Relaxed structures: B5AlP5As

A uniaxial stress strained B5AlP5As along [11-20]. Positive strain is tensile. Indices refer to the conventional cell of the ordered crystal (P3m1). The atoms and the rest of the lattice relaxed, so that the only stress is the imposed one.

B5AlP5As (P3m1), -3% uniaxial strain along [11-20], relaxed in r2SCAN (VASP):
{"group": "Cm", "cell": {"a": 5.76, "b": 3.211, "c": 16.837, "beta": 90.03}, "sites": [["Al", "2a", 0.1639, 0.5, 0.0023], ["As", "2a", 0.1651, 0.5, 0.4621], ["B", "2a", 0.1654, 0.5, 0.3378], ["B", "2a", 0.1665, 0.5, 0.6615], ["B", "2a", 0.3331, 0, 0.1816], ["B", "2a", 0.3346, 0, 0.5058], ["B", "2a", 0.3351, 0, 0.8175], ["P", "2a", 0.1647, 0.5, 0.1431], ["P", "2a", 0.1667, 0.5, 0.7794], ["P", "2a", 0.3336, 0, 0.2999], ["P", "2a", 0.3346, 0, 0.6226], ["P", "2a", 0.3366, 0, 0.9343]]}

B5AlP5As (P3m1), -3% uniaxial strain along [11-20], relaxed in PBEsol (VASP):
{"group": "Cm", "cell": {"a": 5.725, "b": 3.191, "c": 16.849, "beta": 90.04}, "sites": [["Al", "2a", 0.163, 0.5, 0.0042], ["As", "2a", 0.1651, 0.5, 0.4619], ["B", "2a", 0.1653, 0.5, 0.3381], ["B", "2a", 0.1661, 0.5, 0.661], ["B", "2a", 0.3337, 0, 0.1827], ["B", "2a", 0.335, 0, 0.506], ["B", "2a", 0.3355, 0, 0.8164], ["P", "2a", 0.1647, 0.5, 0.1444], ["P", "2a", 0.1665, 0.5, 0.7784], ["P", "2a", 0.334, 0, 0.3004], ["P", "2a", 0.3347, 0, 0.6223], ["P", "2a", 0.3365, 0, 0.9324]]}

B5AlP5As (P3m1), -1.5% uniaxial strain along [11-20], relaxed in r2SCAN (VASP):
{"group": "Cm", "cell": {"a": 5.747, "b": 3.261, "c": 16.819, "beta": 90.02}, "sites": [["Al", "2a", 0.1653, 0.5, 0.0017], ["As", "2a", 0.1659, 0.5, 0.4622], ["B", "2a", 0.166, 0.5, 0.3377], ["B", "2a", 0.1667, 0.5, 0.6616], ["B", "2a", 0.3331, 0, 0.1813], ["B", "2a", 0.3339, 0, 0.5057], ["B", "2a", 0.3343, 0, 0.8177], ["P", "2a", 0.1656, 0.5, 0.1428], ["P", "2a", 0.1668, 0.5, 0.7797], ["P", "2a", 0.3334, 0, 0.2999], ["P", "2a", 0.334, 0, 0.6228], ["P", "2a", 0.335, 0, 0.9348]]}

B5AlP5As (P3m1), -1.5% uniaxial strain along [11-20], relaxed in PBEsol (VASP):
{"group": "Cm", "cell": {"a": 5.711, "b": 3.241, "c": 16.823, "beta": 90.02}, "sites": [["Al", "2a", 0.1652, 0.5, 0.0036], ["As", "2a", 0.1658, 0.5, 0.462], ["B", "2a", 0.166, 0.5, 0.3379], ["B", "2a", 0.1664, 0.5, 0.661], ["B", "2a", 0.3335, 0, 0.1823], ["B", "2a", 0.3341, 0, 0.5059], ["B", "2a", 0.3342, 0, 0.8166], ["P", "2a", 0.1656, 0.5, 0.1442], ["P", "2a", 0.1665, 0.5, 0.7787], ["P", "2a", 0.3336, 0, 0.3004], ["P", "2a", 0.334, 0, 0.6225], ["P", "2a", 0.335, 0, 0.933]]}

B5AlP5As (P3m1), +1.5% uniaxial strain along [11-20], relaxed in r2SCAN (VASP):
{"group": "Cm", "cell": {"a": 5.719, "b": 3.36, "c": 16.783, "beta": 90.02}, "sites": [["Al", "2a", 0.3322, 0, 0.001], ["As", "2a", 0.3325, 0, 0.4624], ["B", "2a", 0.1664, 0.5, 0.1808], ["B", "2a", 0.1672, 0.5, 0.5055], ["B", "2a", 0.1674, 0.5, 0.8181], ["B", "2a", 0.3327, 0, 0.3374], ["B", "2a", 0.3334, 0, 0.6617], ["P", "2a", 0.1668, 0.5, 0.2998], ["P", "2a", 0.1673, 0.5, 0.623], ["P", "2a", 0.1686, 0.5, 0.9356], ["P", "2a", 0.3322, 0, 0.1425], ["P", "2a", 0.3333, 0, 0.7802]]}

B5AlP5As (P3m1), +1.5% uniaxial strain along [11-20], relaxed in PBEsol (VASP):
{"group": "Cm", "cell": {"a": 5.68, "b": 3.339, "c": 16.767, "beta": 90.03}, "sites": [["Al", "2a", 0.3315, 0, 0.0026], ["As", "2a", 0.3323, 0, 0.4622], ["B", "2a", 0.167, 0.5, 0.1816], ["B", "2a", 0.1674, 0.5, 0.5055], ["B", "2a", 0.1676, 0.5, 0.817], ["B", "2a", 0.3327, 0, 0.3375], ["B", "2a", 0.3331, 0, 0.6611], ["P", "2a", 0.1673, 0.5, 0.3003], ["P", "2a", 0.1674, 0.5, 0.6228], ["P", "2a", 0.1685, 0.5, 0.934], ["P", "2a", 0.3322, 0, 0.144], ["P", "2a", 0.3331, 0, 0.7794]]}

B5AlP5As (P3m1), +3% uniaxial strain along [11-20], relaxed in r2SCAN (VASP):
{"group": "Cm", "cell": {"a": 5.703, "b": 3.41, "c": 16.766, "beta": 90.03}, "sites": [["Al", "2a", 0.3314, 0, 0.0009], ["As", "2a", 0.3315, 0, 0.4624], ["B", "2a", 0.1659, 0.5, 0.1807], ["B", "2a", 0.1675, 0.5, 0.5053], ["B", "2a", 0.168, 0.5, 0.8182], ["B", "2a", 0.3321, 0, 0.3372], ["B", "2a", 0.3336, 0, 0.6617], ["P", "2a", 0.1669, 0.5, 0.2998], ["P", "2a", 0.168, 0.5, 0.623], ["P", "2a", 0.1706, 0.5, 0.936], ["P", "2a", 0.331, 0, 0.1425], ["P", "2a", 0.3333, 0, 0.7803]]}

B5AlP5As (P3m1), +3% uniaxial strain along [11-20], relaxed in PBEsol (VASP):
{"group": "Cm", "cell": {"a": 5.663, "b": 3.389, "c": 16.741, "beta": 90.03}, "sites": [["Al", "2a", 0.3303, 0, 0.0024], ["As", "2a", 0.3314, 0, 0.4623], ["B", "2a", 0.1671, 0.5, 0.1814], ["B", "2a", 0.168, 0.5, 0.5054], ["B", "2a", 0.1683, 0.5, 0.817], ["B", "2a", 0.332, 0, 0.3373], ["B", "2a", 0.3328, 0, 0.6611], ["P", "2a", 0.1676, 0.5, 0.3003], ["P", "2a", 0.1682, 0.5, 0.6229], ["P", "2a", 0.1707, 0.5, 0.9344], ["P", "2a", 0.3311, 0, 0.144], ["P", "2a", 0.3326, 0, 0.7795]]}

B5AlP5As (P3m1), +3% uniaxial strain along [11-20], other dimensions held, relaxed in r2SCAN (VASP):
{"group": "Cm", "cell": {"a": 5.734, "b": 3.41, "c": 16.801, "beta": 90.0}, "sites": [["Al", "2a", 0.3316, 0, 0.0007], ["As", "2a", 0.3319, 0, 0.4624], ["B", "2a", 0.166, 0.5, 0.1806], ["B", "2a", 0.1674, 0.5, 0.5053], ["B", "2a", 0.1677, 0.5, 0.8183], ["B", "2a", 0.3324, 0, 0.3373], ["B", "2a", 0.3336, 0, 0.6617], ["P", "2a", 0.1668, 0.5, 0.2997], ["P", "2a", 0.1678, 0.5, 0.6231], ["P", "2a", 0.1699, 0.5, 0.9361], ["P", "2a", 0.3316, 0, 0.1424], ["P", "2a", 0.3333, 0, 0.7804]]}

B5AlP5As (P3m1), +3% uniaxial strain along [11-20], other dimensions held, relaxed in PBEsol (VASP):
{"group": "Cm", "cell": {"a": 5.699, "b": 3.389, "c": 16.798, "beta": 90.0}, "sites": [["Al", "2a", 0.3306, 0, 0.0021], ["As", "2a", 0.3318, 0, 0.4624], ["B", "2a", 0.1671, 0.5, 0.1814], ["B", "2a", 0.1677, 0.5, 0.5054], ["B", "2a", 0.1679, 0.5, 0.8171], ["B", "2a", 0.3323, 0, 0.3373], ["B", "2a", 0.333, 0, 0.6611], ["P", "2a", 0.1675, 0.5, 0.3003], ["P", "2a", 0.1679, 0.5, 0.6229], ["P", "2a", 0.1698, 0.5, 0.9345], ["P", "2a", 0.3317, 0, 0.1439], ["P", "2a", 0.3328, 0, 0.7796]]}
